Relaxed structures: Sc2InGa2N5

In Sc2InGa2N5, every In atom was replaced by Al or Y. Each began in the structure of Sc2InGa2N5, and the atoms and the lattice relaxed within its symmetry.

Sc2InGa2N5 (R3m), relaxed in LDA (SIESTA):
{"group": "R3m", "cell": {"a": 3.124, "c": 37.421}, "sites": [["Ga", "3a", 0, 0, 0.0025], ["Ga", "3a", 0, 0, 0.7989], ["In", "3a", 0, 0, 0.6005], ["N", "3a", 0, 0, 0.1009], ["N", "3a", 0, 0, 0.3049], ["N", "3a", 0, 0, 0.497], ["N", "3a", 0, 0, 0.7006], ["N", "3a", 0, 0, 0.897], ["Sc", "3a", 0, 0, 0.1971], ["Sc", "3a", 0, 0, 0.4006]]}

Sc2AlGa2N5 (R3m), relaxed in LDA (SIESTA):
{"group": "R3m", "cell": {"a": 3.036, "c": 36.474}, "sites": [["Al", "3a", 0, 0, 0.6008], ["Ga", "3a", 0, 0, 0.8003], ["Ga", "3a", 0, 0, 0.9987], ["N", "3a", 0, 0, 0.101], ["N", "3a", 0, 0, 0.2982], ["N", "3a", 0, 0, 0.4994], ["N", "3a", 0, 0, 0.6976], ["N", "3a", 0, 0, 0.9034], ["Sc", "3a", 0, 0, 0.2011], ["Sc", "3a", 0, 0, 0.3995]]}

Sc2YGa2N5 (R3m), relaxed in LDA (SIESTA):
{"group": "R3m", "cell": {"a": 3.163, "c": 37.575}, "sites": [["Ga", "3a", 0, 0, 0.2018], ["Ga", "3a", 0, 0, 0.997], ["N", "3a", 0, 0, 0.1034], ["N", "3a", 0, 0, 0.2987], ["N", "3a", 0, 0, 0.5037], ["N", "3a", 0, 0, 0.694], ["N", "3a", 0, 0, 0.8993], ["Sc", "3a", 0, 0, 0.5994], ["Sc", "3a", 0, 0, 0.8045], ["Y", "3a", 0, 0, 0.3984]]}
